Relaxed structures: YSc2In2N5

In YSc2In2N5, every Y atom was replaced by Al, La or Lu. Each began in the structure of YSc2In2N5, and the atoms and the lattice relaxed within its symmetry.

YSc2In2N5 (Imm2), relaxed in r2SCAN:
{"group": "Imm2", "cell": {"a": 3.292, "b": 4.673, "c": 16.306}, "sites": [["In", "2a", 0, 0, 0.1963], ["In", "2a", 0, 0, 0.799], ["N", "2b", 0, 0.5, 0.0066], ["N", "2b", 0, 0.5, 0.1983], ["N", "2b", 0, 0.5, 0.4059], ["N", "2b", 0, 0.5, 0.5952], ["N", "2b", 0, 0.5, 0.7947], ["Sc", "2a", 0, 0, 0.0037], ["Sc", "2a", 0, 0, 0.6009], ["Y", "2a", 0, 0, 0.3993]]}

AlSc2In2N5 (Imm2), relaxed in r2SCAN:
{"group": "Imm2", "cell": {"a": 3.167, "b": 4.521, "c": 15.821}, "sites": [["Al", "2a", 0, 0, 0.403], ["In", "2a", 0, 0, 0.1997], ["In", "2a", 0, 0, 0.803], ["N", "2b", 0, 0.5, 0.1962], ["N", "2b", 0, 0.5, 0.4032], ["N", "2b", 0, 0.5, 0.5953], ["N", "2b", 0, 0.5, 0.8138], ["N", "2b", 0, 0.5, 0.9937], ["Sc", "2a", 0, 0, 0.596], ["Sc", "2a", 0, 0, 0.996]]}

AlSc2In2N5 (Imm2), relaxed in PBEsol:
{"group": "Imm2", "cell": {"a": 3.16, "b": 4.503, "c": 15.765}, "sites": [["Al", "2a", 0, 0, 0.4035], ["In", "2a", 0, 0, 0.1993], ["In", "2a", 0, 0, 0.8029], ["N", "2b", 0, 0.5, 0.1957], ["N", "2b", 0, 0.5, 0.4036], ["N", "2b", 0, 0.5, 0.5945], ["N", "2b", 0, 0.5, 0.814], ["N", "2b", 0, 0.5, 0.9945], ["Sc", "2a", 0, 0, 0.5958], ["Sc", "2a", 0, 0, 0.9961]]}

LaSc2In2N5 (Imm2), relaxed in PBEsol:
{"group": "Imm2", "cell": {"a": 3.325, "b": 4.702, "c": 16.754}, "sites": [["In", "2a", 0, 0, 0.1925], ["In", "2a", 0, 0, 0.7922], ["La", "2a", 0, 0, 0.3956], ["N", "2b", 0, 0.5, 0.0149], ["N", "2b", 0, 0.5, 0.1998], ["N", "2b", 0, 0.5, 0.4152], ["N", "2b", 0, 0.5, 0.5957], ["N", "2b", 0, 0.5, 0.7858], ["Sc", "2a", 0, 0, 0.0085], ["Sc", "2a", 0, 0, 0.5999]]}

LuSc2In2N5 (Imm2), relaxed in PBEsol:
{"group": "Imm2", "cell": {"a": 3.26, "b": 4.608, "c": 16.12}, "sites": [["In", "2a", 0, 0, 0.1966], ["In", "2a", 0, 0, 0.8003], ["Lu", "2a", 0, 0, 0.4001], ["N", "2b", 0, 0.5, 0.004], ["N", "2b", 0, 0.5, 0.1976], ["N", "2b", 0, 0.5, 0.4061], ["N", "2b", 0, 0.5, 0.5947], ["N", "2b", 0, 0.5, 0.7982], ["Sc", "2a", 0, 0, 0.0023], ["Sc", "2a", 0, 0, 0.6001]]}

LaSc2In2N5 (Imm2), held on the lattice of YSc2In2N5, relaxed in r2SCAN:
{"group": "Imm2", "cell": {"a": 3.292, "b": 4.673, "c": 16.306}, "sites": [["In", "2a", 0, 0, 0.1926], ["In", "2a", 0, 0, 0.7949], ["La", "2a", 0, 0, 0.3956], ["N", "2b", 0, 0.5, 0.0147], ["N", "2b", 0, 0.5, 0.2004], ["N", "2b", 0, 0.5, 0.4114], ["N", "2b", 0, 0.5, 0.5954], ["N", "2b", 0, 0.5, 0.785], ["Sc", "2a", 0, 0, 0.0078], ["Sc", "2a", 0, 0, 0.602]]}

LaSc2In2N5 (Imm2), held on the lattice of YSc2In2N5, relaxed in PBEsol:
{"group": "Imm2", "cell": {"a": 3.278, "b": 4.648, "c": 16.209}, "sites": [["In", "2a", 0, 0, 0.1922], ["In", "2a", 0, 0, 0.7955], ["La", "2a", 0, 0, 0.3952], ["N", "2b", 0, 0.5, 0.0142], ["N", "2b", 0, 0.5, 0.2002], ["N", "2b", 0, 0.5, 0.4125], ["N", "2b", 0, 0.5, 0.5949], ["N", "2b", 0, 0.5, 0.7853], ["Sc", "2a", 0, 0, 0.0078], ["Sc", "2a", 0, 0, 0.602]]}
